Crystal record: HfZr2AlC4 (P4mm)

HfZr2AlC4 was modelled from HfZr2TiC4 (P4mm; itself made from ZrC by substitution) by replacing Ti by Al.

GPAW relaxed the cell in PBE, with GPAW's PBE PAW data sets, plane waves to 550 eV, Gaussian smearing of 0.1 eV. A copy was also relaxed with the machine-learned potential MACE-MPA-0 and PBEsol (VASP).

Computing times, on virtual CPUs of a shared server
Method | k-points | One run
PBE (GPAW) | 12×12×4 | 3.6 min on 4 CPUs
PBEsol (VASP) | 12×12×4 | not given
r2SCAN (VASP) | 12×12×4 | not given
MACE-MPA-0 | n/a | under 1 s on 1 CPU
One run is the wall time to compute the 8-atom cell from scratch, at fixed geometry with those k-points, plus any analysis of its bands, orbitals and charges, which differs between methods.

The density of states is a broadened average over interpolated bands, and can be 20% or more from the value at the Fermi level itself. The formation energy's elemental references include diamond-cubic C.

The crystal is tetragonal (P4mm). Its primitive cell in POSCAR format:
HfZr2AlC4
1.0
0 3.2788 0
0 0 -3.2788
-9.1914 0 0
C Al Zr Hf
4 1 2 1
Direct
0 0 0.7578
0.5 0.5 0.5023
0 0 0.2454
0.5 0.5 0.999
0 0 0.9995
0 0 0.4995
0.5 0.5 0.2377
0.5 0.5 0.7588

Method | Formation energy (eV/atom) | Volume per atom (Å³) | Bulk modulus (GPa) | Density of states at E_F (states/eV per atom)
PBE | −0.486 | 12.35 | n/a | 0.34
MACE-MPA-0 | −0.510 | 12.43 | 229 | n/a
PBEsol | −0.487 | 12.05 | n/a | 0.34

It has no band gap in PBE.

At 0 K, MACE-MPA-0 finds no imaginary vibration in a supercell of 32 atoms.